Relaxed structures from a DFT study of interstitial Ag in Al2O3 (R-3c)

They can include metastable forms and reference structures, such as a clean host or a free molecule. Learned potentials proposed many of the starting structures, and made any amorphous part.

A periodic cell (AgAl32O48, charge +4, net moment 1 μB), relaxed in DD-RSH-CAM:
81
Lattice="-4.7595 -8.2436 0 -9.5189 0 0 -4.7595 -2.7479 -8.6638" pbc="T T T"
Al -14.262 -8.204 -8.417
Al -7.075 -4.091 -8.411
Al -11.926 -4.048 -8.418
O -13.304 -9.552 -7.556
O -15.926 -8.358 -7.557
O -8.728 -6.98 -7.621
O -13.573 -6.726 -7.563
O -10.982 -5.504 -7.573
O -6.198 -5.454 -7.562
O -13.536 -4.225 -7.558
O -8.806 -4.152 -7.593
O -11.189 -2.579 -7.558
O -8.706 -9.533 -7.544
O -11.019 -8.262 -7.537
O -6.4 -2.577 -7.541
Al -7.023 -6.849 -6.77
Al -12 -6.847 -6.724
Al -4.758 -2.803 -6.737
Al -9.517 -2.626 -6.713
Al -9.496 -8.252 -6.492
Al -16.599 -9.638 -6.216
Al -11.951 -9.633 -6.21
Al -14.275 -5.459 -6.238
Ag -9.498 -5.428 -6.247
O -14.988 -9.667 -5.394
O -10.224 -9.565 -5.411
O -7.998 -8.165 -5.421
O -12.599 -8.101 -5.409
O -10.348 -7.013 -5.374
O -15.23 -6.851 -5.404
O -12.582 -5.606 -5.408
O -7.773 -5.587 -5.391
O -5.476 -3.943 -5.4
O -10.346 -3.764 -5.375
O -12.85 -2.699 -5.402
O -8.081 -2.726 -5.393
Al -14.269 -8.209 -4.553
Al -11.942 -4.087 -4.525
Al -7.119 -4.039 -4.531
Al -9.496 -8.23 -4.163
Al -4.737 -2.726 -4.054
Al -11.916 -6.851 -4.032
Al -7.102 -6.827 -4.014
Al -9.508 -2.681 -4
O -13.565 -6.966 -3.279
O -11.132 -5.36 -3.282
O -6.405 -5.32 -3.271
O -3.813 -4.093 -3.269
O -6.397 -2.792 -3.254
O -6.229 -8.228 -3.246
O -8.734 -6.949 -3.157
O -8.581 -4.085 -3.238
O -11.174 -2.829 -3.205
O -8.779 -1.209 -3.214
O -10.979 -8.183 -3.14
O -4.038 -1.268 -3.138
Al -4.748 -5.467 -2.579
Al -9.503 -5.446 -2.381
Al -2.357 -1.355 -2.367
Al -7.143 -1.344 -2.37
Al -14.273 -8.231 -1.915
Al -11.862 -4.087 -1.912
Al -7.148 -4.086 -1.916
Al -9.51 -8.209 -1.717
O -12.788 -5.513 -1.17
O -5.463 -4.181 -1.151
O -5.52 -6.733 -1.146
O -10.229 -4.216 -1.068
O -7.842 -2.6 -1.054
O -10.435 -1.344 -1.056
O -7.856 -8.357 -1.006
O -12.637 -8.302 -1.036
O -10.211 -6.709 -1.029
O -8.023 -5.456 -1.04
O -3.098 -2.632 -1.031
O -5.699 -1.334 -1.018
Al -4.763 -2.711 -0.329
Al -7.137 -6.863 -0.241
Al -11.853 -6.826 -0.249
Al -9.501 -2.726 -0.244
Al -4.739 -5.486 -0.133

A periodic cell (AgAl32O48, charge +3, net moment 2 μB), relaxed in DD-RSH-CAM:
81
Lattice="-4.7595 -8.2436 0 -9.5189 0 0 -4.7595 -2.7479 -8.6638" pbc="T T T"
Al -14.27 -8.203 -8.408
Al -11.927 -4.071 -8.418
Al -7.101 -4.088 -8.413
O -13.311 -9.555 -7.559
O -8.763 -6.936 -7.567
O -13.577 -6.722 -7.574
O -11.035 -5.51 -7.65
O -6.201 -5.451 -7.565
O -13.546 -4.22 -7.566
O -8.801 -4.119 -7.65
O -11.2 -2.573 -7.56
O -8.713 -9.515 -7.54
O -15.94 -8.342 -7.55
O -11.019 -8.265 -7.54
O -6.401 -2.576 -7.547
Al -11.984 -6.821 -6.751
Al -7.029 -6.823 -6.73
Al -4.76 -2.799 -6.734
Al -9.522 -2.662 -6.719
Al -9.512 -8.246 -6.472
Al -16.591 -9.631 -6.212
Al -11.96 -9.636 -6.215
Al -14.265 -5.465 -6.24
Ag -9.507 -5.406 -6.196
O -14.982 -9.66 -5.399
O -10.224 -9.595 -5.418
O -8.004 -8.171 -5.418
O -12.61 -8.111 -5.423
O -15.183 -6.866 -5.407
O -12.572 -5.604 -5.419
O -7.682 -5.62 -5.353
O -5.462 -3.951 -5.398
O -10.327 -3.787 -5.364
O -12.841 -2.698 -5.407
O -8.071 -2.74 -5.401
O -10.384 -7.079 -5.341
Al -14.258 -8.213 -4.563
Al -11.917 -4.085 -4.538
Al -7.11 -4.066 -4.537
Al -9.502 -8.229 -4.156
Al -11.894 -6.864 -4.06
Al -4.731 -2.732 -4.061
Al -7.09 -6.808 -4.015
Al -9.513 -2.697 -4.028
O -13.543 -6.967 -3.277
O -11.13 -5.365 -3.277
O -3.801 -4.096 -3.273
O -6.391 -2.799 -3.26
O -6.225 -8.221 -3.247
O -8.737 -6.948 -3.154
O -6.383 -5.32 -3.239
O -8.577 -4.097 -3.244
O -11.171 -2.821 -3.2
O -8.782 -1.213 -3.228
O -10.98 -8.195 -3.126
O -4.039 -1.27 -3.144
Al -4.728 -5.468 -2.567
Al -9.503 -5.447 -2.381
Al -7.148 -1.353 -2.373
Al -2.361 -1.348 -2.365
Al -14.272 -8.225 -1.922
Al -11.867 -4.073 -1.915
Al -7.136 -4.083 -1.919
Al -9.517 -8.21 -1.713
O -12.79 -5.499 -1.154
O -5.511 -6.728 -1.136
O -10.235 -4.217 -1.07
O -5.45 -4.176 -1.145
O -7.87 -2.597 -1.089
O -10.441 -1.336 -1.062
O -12.647 -8.304 -1.033
O -7.848 -8.341 -1.034
O -10.219 -6.707 -1.02
O -8.024 -5.45 -1.038
O -3.11 -2.631 -1.027
O -5.714 -1.33 -1.032
Al -4.787 -2.688 -0.271
Al -7.137 -6.859 -0.241
Al -11.864 -6.829 -0.239
Al -9.514 -2.721 -0.25
Al -4.743 -5.471 -0.119

A periodic cell (AgAl32O48, charge +2, net moment 1 μB), relaxed in DD-RSH-CAM:
81
Lattice="-4.7595 -8.2436 0 -9.5189 0 0 -4.7595 -2.7479 -8.6638" pbc="T T T"
Al -14.271 -8.209 -8.404
Al -11.913 -4.091 -8.405
Al -7.126 -4.086 -8.404
O -8.779 -4.119 -7.663
O -13.311 -9.562 -7.566
O -8.715 -9.53 -7.551
O -15.94 -8.339 -7.562
O -8.748 -6.99 -7.637
O -13.572 -6.726 -7.575
O -11.033 -5.509 -7.625
O -6.199 -5.454 -7.569
O -13.544 -4.221 -7.562
O -11.204 -2.569 -7.57
O -6.401 -2.579 -7.552
O -11.026 -8.277 -7.549
Al -11.967 -6.814 -6.757
Al -7.058 -6.817 -6.746
Al -4.763 -2.794 -6.732
Al -9.522 -2.711 -6.717
Al -9.506 -8.235 -6.492
Al -16.574 -9.634 -6.21
Al -11.967 -9.634 -6.223
Al -14.266 -5.469 -6.242
Ag -9.521 -5.406 -6.052
O -14.971 -9.588 -5.415
O -10.226 -9.613 -5.431
O -8.006 -8.174 -5.429
O -12.614 -8.108 -5.428
O -15.176 -6.857 -5.411
O -12.569 -5.602 -5.417
O -5.465 -3.958 -5.399
O -12.86 -2.684 -5.407
O -8.067 -2.735 -5.399
O -10.397 -7.144 -5.337
O -7.661 -5.634 -5.343
O -10.388 -3.647 -5.341
Al -14.252 -8.193 -4.571
Al -11.905 -4.06 -4.551
Al -7.12 -4.07 -4.541
Al -9.509 -8.24 -4.162
Al -11.885 -6.866 -4.069
Al -4.737 -2.733 -4.067
Al -7.085 -6.806 -4.025
Al -9.545 -2.676 -4.046
O -13.538 -6.964 -3.283
O -11.12 -5.363 -3.288
O -3.799 -4.092 -3.282
O -6.394 -2.801 -3.26
O -6.223 -8.212 -3.244
O -8.74 -6.947 -3.169
O -6.378 -5.32 -3.235
O -8.581 -4.093 -3.249
O -11.182 -2.802 -3.165
O -8.783 -1.211 -3.225
O -10.982 -8.204 -3.117
O -4.043 -1.272 -3.144
Al -4.721 -5.462 -2.57
Al -9.499 -5.447 -2.385
Al -7.15 -1.36 -2.361
Al -2.366 -1.337 -2.35
Al -14.271 -8.23 -1.925
Al -11.87 -4.063 -1.915
Al -7.127 -4.084 -1.917
Al -9.523 -8.23 -1.706
O -12.78 -5.517 -1.186
O -7.841 -8.328 -1.056
O -5.504 -6.731 -1.141
O -10.235 -4.22 -1.07
O -5.447 -4.177 -1.146
O -7.878 -2.603 -1.09
O -10.441 -1.33 -1.053
O -12.647 -8.312 -1.034
O -10.216 -6.714 -1.026
O -8.023 -5.452 -1.043
O -3.11 -2.631 -1.024
O -5.713 -1.349 -1.02
Al -7.131 -6.858 -0.24
Al -11.863 -6.837 -0.238
Al -9.519 -2.72 -0.246
Al -4.768 -2.701 -0.171
Al -4.724 -5.472 -0.133

A periodic cell (AgAl32O48, charge +1), relaxed in DD-RSH-CAM:
81
Lattice="-4.7595 -8.2436 0 -9.5189 0 0 -4.7595 -2.7479 -8.6638" pbc="T T T"
Al -14.269 -8.207 -8.396
Al -11.913 -4.103 -8.413
Al -7.14 -4.09 -8.409
O -11.077 -5.517 -7.695
O -8.773 -4.113 -7.692
O -13.316 -9.57 -7.574
O -8.718 -9.517 -7.552
O -15.949 -8.325 -7.565
O -11.032 -8.287 -7.559
O -8.774 -6.965 -7.619
O -13.558 -6.725 -7.585
O -6.184 -5.457 -7.591
O -13.546 -4.213 -7.57
O -11.211 -2.563 -7.582
O -6.404 -2.584 -7.56
Al -11.929 -6.781 -6.767
Al -7.076 -6.786 -6.742
Al -9.519 -2.774 -6.737
Al -4.766 -2.787 -6.733
Al -9.516 -8.21 -6.491
Al -16.564 -9.631 -6.209
Al -11.978 -9.631 -6.228
Al -14.264 -5.482 -6.248
Ag -9.531 -5.388 -5.711
O -14.973 -9.576 -5.409
O -10.228 -9.639 -5.442
O -8.016 -8.173 -5.43
O -12.634 -8.125 -5.43
O -15.118 -6.889 -5.423
O -12.574 -5.602 -5.419
O -7.505 -5.641 -5.361
O -5.446 -3.957 -5.403
O -10.439 -3.593 -5.359
O -12.863 -2.676 -5.41
O -8.071 -2.741 -5.404
O -10.47 -7.226 -5.338
Al -14.241 -8.2 -4.575
Al -11.918 -4.063 -4.562
Al -7.11 -4.087 -4.564
Al -9.516 -8.239 -4.165
Al -11.886 -6.883 -4.085
Al -9.553 -2.667 -4.064
Al -4.741 -2.731 -4.077
Al -7.056 -6.797 -4.045
O -13.53 -6.961 -3.274
O -11.129 -5.367 -3.284
O -8.582 -4.097 -3.261
O -3.798 -4.088 -3.286
O -6.394 -2.805 -3.269
O -6.22 -8.208 -3.243
O -8.739 -6.939 -3.188
O -6.366 -5.321 -3.215
O -11.182 -2.799 -3.159
O -4.044 -1.271 -3.15
O -8.783 -1.21 -3.23
O -10.981 -8.21 -3.106
Al -4.715 -5.455 -2.559
Al -9.498 -5.448 -2.39
Al -7.15 -1.366 -2.36
Al -2.368 -1.335 -2.349
Al -14.271 -8.227 -1.93
Al -11.872 -4.054 -1.912
Al -7.116 -4.083 -1.92
Al -9.529 -8.241 -1.7
O -12.779 -5.51 -1.178
O -7.837 -8.316 -1.077
O -5.496 -6.733 -1.136
O -10.233 -4.223 -1.076
O -5.439 -4.182 -1.149
O -7.9 -2.601 -1.125
O -10.44 -1.325 -1.059
O -12.652 -8.307 -1.038
O -10.215 -6.715 -1.028
O -8.024 -5.452 -1.049
O -3.111 -2.631 -1.02
O -5.72 -1.35 -1.026
Al -9.52 -2.719 -0.25
Al -7.129 -6.856 -0.241
Al -11.864 -6.837 -0.235
Al -4.726 -5.462 -0.124
Al -4.781 -2.7 -0.073

A periodic cell (AgAl32O48, net moment 1 μB), relaxed in DD-RSH-CAM:
81
Lattice="-4.7595 -8.2436 0 -9.5189 0 0 -4.7595 -2.7479 -8.6638" pbc="T T T"
Al -14.285 -8.247 -8.429
Al -11.881 -4.12 -8.431
Al -7.125 -4.094 -8.394
Al -9.52 -8.237 -8.283
O -6.228 -5.623 -7.754
O -13.545 -4.232 -7.664
O -6.452 -2.515 -7.671
O -13.384 -9.586 -7.569
O -15.936 -8.375 -7.573
O -13.52 -6.749 -7.635
O -10.956 -5.473 -7.573
O -11.182 -2.639 -7.563
O -8.593 -9.62 -7.52
O -11.181 -8.311 -7.541
O -8.792 -6.741 -7.536
O -8.77 -4.213 -7.544
Al -4.811 -2.743 -6.756
Al -7.146 -6.897 -6.73
Al -11.889 -6.836 -6.721
Al -9.534 -2.717 -6.734
Al -14.327 -5.515 -6.584
Al -11.912 -9.567 -6.278
Al -16.683 -9.627 -6.222
Al -9.521 -5.482 -6.234
O -5.861 -4.013 -6.024
O -15.204 -6.943 -5.5
O -15.037 -9.729 -5.402
O -10.264 -9.727 -5.391
O -12.638 -8.102 -5.399
O -7.886 -8.132 -5.386
O -10.436 -6.865 -5.404
O -12.555 -5.596 -5.447
O -7.875 -5.625 -5.386
O -10.232 -3.989 -5.4
O -12.85 -2.76 -5.375
O -8.116 -2.657 -5.43
Al -7.204 -4.012 -4.734
Al -14.29 -8.258 -4.577
Al -9.541 -8.226 -4.563
Al -11.856 -4.088 -4.531
Ag -5.006 -5.085 -4.361
Al -11.882 -6.862 -4.08
Al -9.52 -2.714 -4.081
Al -7.198 -6.881 -4.029
Al -4.733 -2.644 -3.962
O -8.574 -4.107 -3.289
O -10.977 -8.239 -3.24
O -6.201 -8.235 -3.248
O -13.515 -6.979 -3.18
O -8.838 -6.975 -3.239
O -11.162 -5.37 -3.249
O -11.118 -2.814 -3.225
O -6.433 -2.816 -3.212
O -8.79 -1.236 -3.244
O -4.016 -1.197 -3.216
O -3.692 -3.977 -3.03
O -6.523 -5.602 -2.909
Al -9.514 -5.478 -2.42
Al -7.146 -1.35 -2.393
Al -2.365 -1.345 -2.379
Al -4.725 -5.541 -2.114
Al -14.261 -8.238 -1.917
Al -9.522 -8.217 -1.906
Al -11.865 -4.086 -1.855
Al -7.132 -4.137 -1.941
O -12.611 -8.353 -1.07
O -7.866 -8.322 -1.095
O -10.261 -6.752 -1.07
O -10.218 -4.241 -1.127
O -7.853 -2.633 -1.11
O -5.669 -1.359 -1.062
O -10.435 -1.346 -1.097
O -5.418 -6.78 -0.967
O -12.793 -5.48 -0.986
O -8.104 -5.475 -1.041
O -5.478 -4.234 -1.01
O -3.092 -2.578 -1.039
Al -9.508 -2.742 -0.383
Al -7.152 -6.843 -0.257
Al -11.884 -6.878 -0.2
Al -4.741 -2.727 -0.213

A periodic cell (AgAl32O48, charge -1), relaxed in DD-RSH-CAM:
81
Lattice="-4.7595 -8.2436 0 -9.5189 0 0 -4.7595 -2.7479 -8.6638" pbc="T T T"
Al -14.29 -8.247 -8.437
Al -11.886 -4.129 -8.401
Al -9.541 -8.235 -8.294
Al -7.023 -4.094 -8.184
O -6.244 -5.83 -7.858
O -11.209 -10.587 -7.727
O -13.409 -9.565 -7.568
O -15.937 -8.421 -7.558
O -13.517 -6.757 -7.615
O -13.551 -4.246 -7.63
O -8.608 -9.626 -7.509
O -11.192 -8.234 -7.534
O -8.803 -6.754 -7.531
O -10.95 -5.46 -7.543
O -8.756 -4.212 -7.522
O -11.191 -2.653 -7.538
Al -7.177 -6.974 -6.728
Al -11.902 -6.8 -6.693
Al -9.534 -2.707 -6.724
Al -4.857 -2.746 -6.749
Al -14.442 -5.538 -6.647
O -6.16 -4.076 -6.507
Al -11.922 -9.513 -6.325
Al -16.688 -9.662 -6.202
Al -9.533 -5.5 -6.226
O -15.23 -6.973 -5.474
O -15.027 -9.738 -5.379
O -10.287 -9.747 -5.404
O -7.889 -8.166 -5.382
O -12.641 -8.097 -5.384
O -10.417 -6.885 -5.386
O -7.893 -5.673 -5.403
O -12.496 -5.604 -5.375
O -10.211 -3.991 -5.382
O -12.83 -2.762 -5.361
O -8.099 -2.632 -5.442
Al -7.142 -4.052 -4.976
Al -14.285 -8.265 -4.559
Al -9.531 -8.25 -4.549
Ag -5.026 -4.996 -4.5
Al -11.849 -4.084 -4.508
Al -11.869 -6.845 -4.066
Al -9.489 -2.732 -4.062
Al -7.166 -6.874 -4.011
Al -4.807 -2.675 -3.943
O -8.535 -4.104 -3.288
O -10.972 -8.22 -3.22
O -6.197 -8.249 -3.222
O -13.521 -6.955 -3.189
O -8.813 -6.97 -3.239
O -11.132 -5.37 -3.231
O -11.116 -2.819 -3.199
O -8.785 -1.232 -3.218
O -4.031 -1.215 -3.212
O -3.708 -4.048 -3.014
O -6.37 -2.735 -3.046
O -6.44 -5.607 -2.894
Al -9.483 -5.465 -2.433
Al -7.14 -1.315 -2.345
Al -2.388 -1.348 -2.313
Al -4.705 -5.515 -2.145
Al -7.096 -4.1 -1.996
Al -14.271 -8.224 -1.905
Al -9.519 -8.21 -1.891
Al -11.865 -4.088 -1.84
O -10.192 -4.26 -1.161
O -12.62 -8.344 -1.053
O -7.872 -8.293 -1.12
O -10.259 -6.751 -1.057
O -8.093 -5.454 -1.062
O -7.853 -2.623 -1.077
O -5.4 -6.756 -0.98
O -12.774 -5.485 -0.975
O -5.46 -4.218 -1.002
O -3.096 -2.579 -1.046
O -10.432 -1.337 -1.038
O -5.663 -1.316 -0.996
Al -9.502 -2.774 -0.413
Al -7.156 -6.814 -0.329
Al -11.886 -6.879 -0.181
Al -4.718 -2.709 -0.211

A periodic cell (AgAl32O48, charge -2, net moment 1 μB), relaxed in DD-RSH-CAM:
81
Lattice="-4.7595 -8.2436 0 -9.5189 0 0 -4.7595 -2.7479 -8.6638" pbc="T T T"
Al -14.299 -8.238 -8.428
Al -11.885 -4.126 -8.396
Al -9.555 -8.229 -8.302
Al -7.057 -4.069 -8.233
O -6.292 -5.849 -7.875
O -11.205 -10.543 -7.746
O -13.573 -4.211 -7.705
O -13.418 -9.558 -7.562
O -15.948 -8.432 -7.558
O -13.528 -6.746 -7.638
O -8.616 -9.629 -7.526
O -11.206 -8.205 -7.533
O -8.811 -6.754 -7.536
O -10.952 -5.457 -7.542
O -8.767 -4.208 -7.531
O -11.198 -2.655 -7.526
Al -4.861 -2.745 -6.763
Al -7.199 -6.997 -6.707
Al -11.929 -6.776 -6.668
Al -14.505 -5.489 -6.719
Al -9.531 -2.711 -6.712
O -6.201 -4.044 -6.59
Al -11.921 -9.497 -6.331
Al -16.693 -9.673 -6.196
Al -9.54 -5.512 -6.207
O -15.024 -9.759 -5.37
O -10.301 -9.748 -5.41
O -7.947 -8.215 -5.4
O -12.651 -8.08 -5.388
O -15.379 -7.114 -5.399
O -10.357 -6.928 -5.376
O -7.894 -5.663 -5.404
O -10.175 -3.982 -5.368
O -12.833 -2.772 -5.372
O -8.083 -2.63 -5.446
O -12.262 -5.589 -5.31
Al -7.068 -4.057 -5.044
Al -14.294 -8.265 -4.556
Ag -4.945 -5.031 -4.566
Al -9.527 -8.28 -4.545
Al -11.822 -4.065 -4.498
Al -9.458 -2.741 -4.063
Al -7.143 -6.882 -4.019
Al -11.831 -6.823 -4.046
Al -4.867 -2.702 -3.944
O -6.206 -8.268 -3.181
O -10.967 -8.214 -3.206
O -13.514 -6.965 -3.176
O -8.79 -6.981 -3.217
O -11.104 -5.371 -3.162
O -8.542 -4.093 -3.246
O -11.109 -2.824 -3.203
O -8.781 -1.233 -3.216
O -4.041 -1.234 -3.211
O -3.708 -4.06 -3.018
O -6.347 -2.695 -2.967
O -6.431 -5.596 -2.918
Al -9.457 -5.463 -2.414
Al -2.396 -1.366 -2.325
Al -7.147 -1.291 -2.326
Al -4.713 -5.505 -2.174
Al -7.088 -4.086 -2.019
Al -14.283 -8.217 -1.907
Al -9.517 -8.211 -1.885
Al -11.862 -4.11 -1.839
O -12.62 -8.33 -1.06
O -7.874 -8.307 -1.096
O -8.089 -5.453 -1.066
O -10.19 -4.259 -1.144
O -7.848 -2.614 -1.073
O -3.11 -2.583 -1.06
O -10.253 -6.756 -1.038
O -5.409 -6.743 -0.992
O -12.781 -5.485 -0.974
O -5.463 -4.218 -1.002
O -10.446 -1.343 -1.046
O -5.661 -1.294 -0.967
Al -9.495 -2.767 -0.433
Al -7.159 -6.797 -0.336
Al -11.893 -6.875 -0.175
Al -4.727 -2.709 -0.205

A periodic cell (AgAl32O48, charge -3), relaxed in DD-RSH-CAM:
81
Lattice="-4.7595 -8.2436 0 -9.5189 0 0 -4.7595 -2.7479 -8.6638" pbc="T T T"
Al -14.308 -8.252 -8.357
Al -11.894 -4.116 -8.422
Al -9.483 -8.27 -8.26
Al -7.019 -4.064 -8.14
O -11.265 -10.573 -7.792
O -6.22 -5.767 -7.847
O -13.486 -6.713 -7.658
O -15.967 -8.414 -7.584
O -11.181 -8.233 -7.604
O -8.799 -6.759 -7.596
O -10.974 -5.461 -7.576
O -13.555 -4.218 -7.62
O -8.797 -4.177 -7.599
O -11.181 -2.658 -7.561
O -13.487 -9.553 -7.464
O -8.577 -9.649 -7.469
Al -7.172 -6.922 -6.686
Al -11.912 -6.832 -6.727
Al -9.557 -2.712 -6.711
Al -14.36 -5.527 -6.571
Al -4.848 -2.803 -6.608
O -6.243 -4.042 -6.458
Al -11.945 -9.546 -6.393
Al -9.618 -5.494 -6.304
Al -16.668 -9.612 -6.207
O -15.065 -7.018 -5.729
O -8.046 -5.647 -5.603
O -15.027 -9.725 -5.357
O -10.293 -9.692 -5.446
O -12.615 -8.114 -5.408
O -7.87 -8.142 -5.42
O -10.435 -6.893 -5.426
O -12.523 -5.624 -5.42
O -10.249 -3.993 -5.403
O -8.13 -2.669 -5.416
O -12.71 -2.693 -5.336
Al -7.29 -4.184 -4.972
Al -14.294 -8.217 -4.618
Al -9.478 -8.228 -4.591
Al -11.9 -4.1 -4.533
Ag -5.278 -5.066 -4.367
Al -11.857 -6.856 -4.107
Al -9.502 -2.72 -4.062
Al -4.766 -2.716 -3.991
Al -7.09 -6.684 -3.713
O -11.135 -5.38 -3.265
O -10.952 -8.225 -3.247
O -6.151 -8.234 -3.225
O -13.48 -6.977 -3.205
O -8.829 -6.93 -3.239
O -8.571 -4.122 -3.25
O -11.108 -2.81 -3.193
O -8.751 -1.244 -3.221
O -4.021 -1.211 -3.243
O -3.687 -4.07 -3.053
O -6.355 -2.774 -3.064
Al -9.543 -5.457 -2.367
Al -7.096 -1.337 -2.376
Al -2.367 -1.332 -2.33
O -6.57 -5.844 -2.225
Al -4.67 -5.552 -2.113
Al -14.198 -8.275 -1.919
Al -9.518 -8.201 -1.921
Al -11.877 -4.057 -1.858
Al -7.113 -4.099 -1.945
O -7.852 -8.243 -1.2
O -10.254 -4.229 -1.159
O -12.565 -8.374 -1.069
O -10.292 -6.771 -1.073
O -7.857 -2.619 -1.079
O -3.092 -2.554 -1.079
O -10.411 -1.339 -1.06
O -12.728 -5.468 -0.991
O -5.418 -4.192 -1.016
O -5.647 -1.331 -1.038
O -5.153 -6.862 -0.881
O -8.262 -5.417 -0.942
Al -7.013 -6.736 -0.561
Al -9.523 -2.781 -0.374
Al -11.887 -6.888 -0.18
Al -4.691 -2.707 -0.244
